Relaxed structures: Ba2Pt3AgSn4

One point defect at a time was put into Ba2Pt3AgSn4: Sn vacancy (site 3 of 3); Pt vacancy (5-fold site); Sn-on-Pt antisite (5-fold site). The perfect cell has 30 atoms. Its lattice was held, and the atoms relaxed.

Ba2Pt3AgSn4 (P-4m2), relaxed in r2SCAN:
{"group": "P-4m2", "cell": {"a": 4.775, "c": 10.824}, "sites": [["Ag", "1b", 0.5, 0.5, 0], ["Ba", "2g", 0, 0.5, 0.7516], ["Pt", "1a", 0, 0, 0], ["Pt", "2g", 0, 0.5, 0.3782], ["Sn", "1c", 0.5, 0.5, 0.5], ["Sn", "1d", 0, 0, 0.5], ["Sn", "2g", 0, 0.5, 0.1275]]}

Ba2Pt3AgSn4 (P-4m2), relaxed in PBEsol:
{"group": "P-4m2", "cell": {"a": 4.726, "c": 10.751}, "sites": [["Ag", "1b", 0.5, 0.5, 0], ["Ba", "2g", 0, 0.5, 0.7513], ["Pt", "1a", 0, 0, 0], ["Pt", "2g", 0, 0.5, 0.3766], ["Sn", "1c", 0.5, 0.5, 0.5], ["Sn", "1d", 0, 0, 0.5], ["Sn", "2g", 0, 0.5, 0.1277]]}

A neutral Sn vacancy (site 3 of 3) in Ba2Pt3AgSn4 (P-4m2), 30-atom cell, relaxed in r2SCAN:
29
Lattice="4.7747 4.7747 0 -9.5495 4.7747 0 0 0 10.8236" pbc="T T T"
Pt -4.775 4.775 0.042
Pt -0.068 4.932 0.044
Pt -4.707 9.392 0.044
Sn 2.387 4.775 1.23
Sn -2.424 4.651 1.333
Sn -7.125 4.899 1.333
Ba -0.032 7.148 2.631
Ba -4.743 7.176 2.631
Ba 0 2.387 2.857
Pt 2.387 4.775 3.996
Pt -7.147 4.757 4.082
Pt -2.403 4.792 4.082
Sn -2.475 2.379 5.395
Sn 0.02 4.867 5.393
Sn -7.074 7.171 5.395
Sn -4.794 9.457 5.393
Sn -4.775 4.775 5.464
Sn -2.387 7.162 5.465
Pt 0 2.387 6.432
Pt -4.776 2.41 6.844
Pt -4.774 7.14 6.844
Ba -2.231 4.732 8.189
Ba -7.319 4.817 8.189
Ba 2.387 4.775 8.198
Sn -4.594 2.458 9.552
Sn -4.956 7.092 9.552
Ag -1.436 2.341 10.747
Ag 1.436 2.434 10.747
Ag -2.387 7.162 10.81

A neutral Sn vacancy (site 3 of 3) in Ba2Pt3AgSn4 (P-4m2), 30-atom cell, relaxed in PBEsol:
29
Lattice="4.7261 4.7261 0 -9.4521 4.7261 0 0 0 10.7506" pbc="T T T"
Pt -0.07 4.84 0.034
Pt -4.656 9.338 0.034
Pt -4.726 4.726 0.053
Sn 2.363 4.726 1.221
Sn -2.4 4.6 1.335
Sn -7.053 4.852 1.335
Ba -4.689 7.111 2.615
Ba -0.037 7.067 2.615
Ba 0 2.363 2.818
Pt 2.363 4.726 3.948
Pt -7.077 4.713 4.038
Pt -2.375 4.739 4.038
Sn -2.438 2.355 5.358
Sn -4.726 4.726 5.428
Sn 0.019 4.806 5.358
Sn -7.014 7.097 5.358
Sn -2.363 7.089 5.429
Sn -4.745 9.373 5.358
Pt 0 2.363 6.455
Pt -4.722 2.382 6.817
Pt -4.73 7.07 6.817
Ba -2.206 4.695 8.136
Ba 2.363 4.726 8.137
Ba -7.246 4.757 8.136
Sn -4.51 2.421 9.504
Sn -4.942 7.031 9.504
Ag -1.442 2.318 10.636
Ag 1.442 2.408 10.636
Ag -2.363 7.089 10.731

A neutral Pt vacancy (5-fold site) in Ba2Pt3AgSn4 (P-4m2), 30-atom cell, relaxed in r2SCAN:
29
Lattice="4.7747 4.7747 0 -9.5495 4.7747 0 0 0 10.8236" pbc="T T T"
Ag -2.576 2.429 0.015
Pt -0.046 4.935 0.027
Ag -6.974 7.121 0.015
Ag -2.387 7.162 0
Pt -4.729 9.389 0.027
Sn 2.387 4.775 1.319
Sn -7.13 4.757 1.409
Sn -2.42 4.793 1.409
Ba -4.807 2.403 2.703
Ba 0 2.387 2.665
Ba -4.742 7.147 2.703
Pt 2.387 4.775 3.987
Pt -2.355 4.745 4.119
Pt -7.195 4.804 4.119
Sn -0.048 0.034 5.399
Sn -2.358 2.339 5.392
Sn 2.358 2.436 5.392
Sn 0.048 4.741 5.399
Sn -4.775 4.775 5.396
Sn -2.387 7.162 5.404
Pt 0.031 7.138 6.67
Pt -4.805 7.186 6.67
Ba -2.317 4.716 8.103
Ba -7.233 4.833 8.103
Ba 2.387 4.775 8.208
Sn -4.857 2.472 9.349
Sn -4.692 7.077 9.349
Sn 0 2.387 9.806
Pt -4.775 4.775 10.799

A neutral Pt vacancy (5-fold site) in Ba2Pt3AgSn4 (P-4m2), 30-atom cell, relaxed in PBEsol:
29
Lattice="4.7261 4.7261 0 -9.4521 4.7261 0 0 0 10.7506" pbc="T T T"
Ag -2.543 2.432 0.006
Pt -0.071 4.886 0.017
Ag -6.91 7.02 0.006
Ag -2.363 7.089 0.003
Pt -4.655 9.292 0.017
Sn 2.363 4.726 1.276
Sn -7.048 4.698 1.421
Sn -2.404 4.754 1.421
Ba 0 2.363 2.625
Ba -4.707 7.086 2.699
Ba -0.019 7.092 2.699
Pt 2.363 4.726 3.93
Pt -2.327 4.693 4.091
Pt -7.125 4.759 4.091
Sn -0.055 0.063 5.377
Sn -2.304 2.309 5.371
Sn 2.304 2.417 5.371
Sn -4.726 4.726 5.367
Sn 0.055 4.663 5.377
Sn -2.363 7.089 5.373
Pt -4.769 7.125 6.633
Pt 0.043 7.053 6.633
Ba -2.3 4.676 8.044
Ba -7.152 4.776 8.044
Ba 2.363 4.726 8.168
Sn -4.809 2.449 9.28
Sn -4.643 7.003 9.28
Sn 0 2.363 9.695
Pt -4.726 4.726 10.738

A neutral Sn-on-Pt antisite (5-fold site) in Ba2Pt3AgSn4 (P-4m2), 30-atom cell, relaxed in r2SCAN:
30
Lattice="4.7747 4.7747 0 -9.5495 4.7747 0 0 0 10.8236" pbc="T T T"
Ag -2.588 2.364 0.026
Pt 0.001 4.964 0.044
Ag -6.962 7.185 0.026
Pt -4.776 9.361 0.044
Sn -7.15 4.784 1.363
Sn -2.4 4.765 1.363
Sn 2.387 4.775 1.417
Ba -4.819 2.419 2.645
Ba -4.73 7.13 2.645
Ba 0 2.387 2.68
Pt -7.166 4.772 4.07
Pt -2.383 4.778 4.07
Pt 2.387 4.775 4.106
Sn -2.487 2.399 5.318
Sn -0.01 4.865 5.335
Sn -7.062 7.15 5.318
Sn -4.765 9.459 5.335
Sn -4.775 4.775 5.358
Sn -2.387 7.162 5.362
Pt -4.807 2.419 6.69
Pt -4.743 7.131 6.69
Sn 0 2.387 7.001
Ba -7.174 4.787 8.12
Ba -2.376 4.762 8.12
Ba 2.387 4.775 8.164
Sn -4.845 2.454 9.361
Sn -4.704 7.095 9.361
Sn 0 2.387 9.906
Pt -4.775 4.775 10.785
Ag -2.387 7.162 10.809

A neutral Sn-on-Pt antisite (5-fold site) in Ba2Pt3AgSn4 (P-4m2), 30-atom cell, relaxed in PBEsol:
30
Lattice="4.7261 4.7261 0 -9.4521 4.7261 0 0 0 10.7506" pbc="T T T"
Ag -2.585 2.352 0.022
Pt -0.007 4.934 0.045
Ag -6.867 7.1 0.022
Pt -4.719 9.244 0.045
Sn -7.073 4.733 1.359
Sn -2.379 4.719 1.359
Sn 2.363 4.726 1.393
Ba -4.769 2.392 2.638
Ba -4.683 7.061 2.638
Ba 0 2.363 2.659
Pt -7.098 4.727 4.027
Pt -2.354 4.725 4.027
Pt 2.363 4.726 4.053
Sn -2.441 2.371 5.286
Sn -4.726 4.726 5.317
Sn -0.006 4.796 5.303
Sn -7.011 7.081 5.286
Sn -2.363 7.089 5.323
Sn -4.721 9.382 5.303
Pt -4.749 2.388 6.644
Pt -4.703 7.064 6.644
Sn 0 2.363 7
Ba -7.103 4.741 8.058
Ba -2.349 4.711 8.058
Ba 2.363 4.726 8.117
Sn -4.811 2.44 9.278
Sn -4.641 7.012 9.278
Sn 0 2.363 9.877
Pt -4.726 4.726 10.712
Ag -2.363 7.089 10.739
